Crystal record: SrPbHf2O6 (P42/mcm)

This crystal was modelled from SrPbTi2O6 (I-42m; itself made from SrTiO3 by substitution) by replacing Ti by Hf, then rearranging the Sr and Pb atoms into a pattern of space group P42/mcm.

The geometry is from PBEsol (VASP, 520 eV cutoff) under symmetry constraints. Single-point runs followed with the hybrid HSE06@PBE (GPAW) and mBJ (VASP). Values from the machine-learned potential MACE-MPA-0 follow a separate relaxation.

Computing times, on virtual CPUs of a shared server
Method | k-points | One run
PBEsol (VASP) | 4×4×3 | not given
mBJ (VASP) | 4×4×3 | not given
HSE06@PBE (GPAW) | 2×2×2 | 4.5 min on 6 CPUs
MACE-MPA-0 | n/a | under 1 s on 1 CPU
One run is the wall time to compute the 20-atom cell from scratch, at fixed geometry with those k-points, plus any analysis of its bands, orbitals and charges, which differs between methods.

Spin-orbit coupling is left out of the properties listed below, though the crystal holds Pb.

{"space_group": "P42/mcm (No. 132)", "abc_angstrom": [5.724, 5.724, 8.269], "angles": [90, 90, 90], "sites": [["O", "4j", 0.1951, 0.8049, 0], ["O", "4i", 0.3, 0.3, 0], ["O", "4e", 0, 0.5, 0.25], ["Hf", "4f", 0, 0.5, 0], ["Sr", "2b", 0, 0, 0.25], ["Pb", "2d", 0.5, 0.5, 0.25]]}

Sr has 8 O at 2.60 to 2.86 Å.

Property | Method and value
Band gap (eV) | PBEsol gives 3.24, HSE06@PBE gives 4.41, mBJ gives 4.37
Formation energy (eV/atom) | PBEsol gives −3.081, MACE-MPA-0 gives −3.137
Volume per atom (Å³) | PBEsol gives 13.55, MACE-MPA-0 gives 14.07
Harmonic-mean electron mass (m_e) | PBEsol gives 0.687, mBJ gives 0.722
Harmonic-mean hole mass (m_e) | PBEsol gives 0.59, mBJ gives 0.70

In PBEsol the gap is indirect; the valence edge is mainly O p and Pb s.

At 0 K, MACE-MPA-0 finds it unstable, with imaginary vibration at the zone centre (down to 79i cm⁻¹).